Relaxed structures: GaSe

In a sheet of GaSe, a fraction x of the Ga atoms was replaced by In. Every composition used one cell of 12 atoms with 6 of these sites, and the atoms and the in-plane lattice relaxed.

A sheet of InGa2Se3, relaxed in PBEsol (GPAW):
12
Lattice="-11.6413 -0.0768 0 0.6517 -3.7644 0 0 0 18.5137" pbc="T T F"
Se -6.052 -1.048 6.65
Se -9.002 -3.497 7.21
Se -2.381 -2.351 7.507
Ga -6.679 -3.095 7.927
Ga -4.146 -0.718 8.145
In -10.114 -1.751 8.835
Ga -0.938 -2.101 9.545
Ga -6.853 -3.125 10.37
In -4.327 -0.749 10.704
Se -8.603 -1.489 11.022
Se -1.736 -0.301 11.074
Se -5.103 -2.822 12.094

A sheet of In2GaSe3, relaxed in PBEsol (GPAW):
12
Lattice="-11.9938 -0.1028 0 0.6635 -3.8324 0 0 0 18.7232" pbc="T T F"
Se -6.068 -1.051 6.561
Se -9.351 -3.593 7.324
Se -2.508 -2.408 7.572
In -6.817 -3.154 7.959
Ga -4.257 -0.737 8.189
In -10.358 -1.793 8.967
In -0.972 -2.142 9.756
Ga -7.074 -3.198 10.534
In -4.513 -0.781 10.765
Se -8.822 -1.527 11.151
Se -1.98 -0.343 11.4
Se -5.262 -2.885 12.162

A sheet of In5GaSe6, relaxed in PBEsol (GPAW):
12
Lattice="-12.0947 -0.0983 0 0.6709 -3.8752 0 0 0 18.8279" pbc="T T F"
Se -6.1 -1.056 6.591
Se -9.429 -3.628 7.353
Se -2.595 -2.445 7.618
In -6.88 -3.187 7.928
Ga -4.322 -0.748 8.27
In -10.459 -1.811 8.98
In -0.984 -2.166 9.735
In -7.139 -3.232 10.65
In -4.483 -0.776 10.864
Se -9.086 -1.573 11.277
Se -1.929 -0.334 11.388
Se -5.137 -2.885 12.314

A sheet of InSe, relaxed in PBEsol (GPAW):
12
Lattice="-12.1861 -0.0921 0 0.6783 -3.9179 0 0 0 18.9327" pbc="T T F"
Se -6.307 -1.092 6.531
Se -9.569 -3.674 7.463
Se -2.436 -2.439 7.6
In -7.003 -3.23 7.918
In -4.358 -0.754 8.274
In -10.533 -1.824 9.104
In -0.975 -2.187 9.829
In -7.15 -3.256 10.659
In -4.505 -0.78 11.015
Se -9.072 -1.571 11.332
Se -1.939 -0.336 11.469
Se -5.2 -2.918 12.401
